La2ZnCu (Amm2)

This crystal was built from La2AuCu (Pm) by replacing Au by Zn.

How was it computed?
Our DFT code relaxed the cell in PBEsol, with our DFT code's soft PAW datasets, plane waves to 420 eV, Gaussian smearing of 0.1 eV. A copy was also relaxed with the hybrid HSE06 (our DFT code).

Computing times, on virtual CPUs of a shared AMD EPYC server
Method | k-points | One run
PBEsol (our DFT code) | 10×8×6 | 54 s on 1 CPU
r2SCAN+D3(BJ)-ATM+SOC (our DFT code) | 10×8×6 | 1.9 min on 2 CPUs
HSE06 (our DFT code) | 8×7×5 | 1.9 min on 2 CPUs
One run is the wall time to compute the 4-atom cell from scratch, at fixed geometry with those k-points, plus any analysis of its bands, orbitals and charges, which differs between methods.

The plasma energy is the unscreened one, from the bands' slopes on the Fermi surface, which was sampled on a fine grid of its own, and not on the k-mesh. It is not the plasmon's energy, which is shifted by transitions between bands. Among metals that have been measured, Drude fits to optical data mostly come within 10% of such values for simple and noble metals. They are up to about 40% lower for transition metals and their compounds, and lower still for strongly correlated ones. The mean over directions is a root mean square. The product ρλ of resistivity and mean free path follows from the Fermi surface alone, which was sampled on a fine grid of its own, and not on the k-mesh. It assumes one mean free path λ for all electrons, and gives neither ρ nor λ by itself. The smaller it is, the less resistivity a thin film's or wire's surfaces add. As a guide to real films it is rough: among metals that have been measured, fits to resistivity against thickness match it for some, and are larger for most, at times tenfold. The mean over directions is a harmonic one. HSE06 tends to make a metal's bands too wide and its moments too large, so a GGA is often nearer to measurement.

What does the calculation predict?
Method | Formation energy (eV/atom) | Volume per atom (Å³) | Drude plasma energy (mean over directions), in eV | Resistivity times mean free path, ρλ (mean over directions), in 10⁻¹⁶ Ω m²
PBEsol | −0.162 | 24.33 | 3.44 | 14.3
HSE06 | −0.204 | 26.56 | n/a | n/a

It has no band gap in PBEsol. It has none in HSE06 either.

What is known of its stability?
At 0 K, PBEsol in the program VASP finds no imaginary vibration at the zone centre.

Where are the atoms?
data_La2ZnCu
_symmetry_space_group_name_H-M 'Amm2'
_symmetry_Int_Tables_number 38
_cell_length_a 4.465
_cell_length_b 3.758
_cell_length_c 11.601
_cell_angle_alpha 90
_cell_angle_beta 90
_cell_angle_gamma 90
loop_
_atom_site_label
_atom_site_fract_x
_atom_site_fract_y
_atom_site_fract_z
Cu1 0 0 0.7073
La1 0 0 0.998
La2 0.5 0 0.2963
Zn1 0.5 0 0.586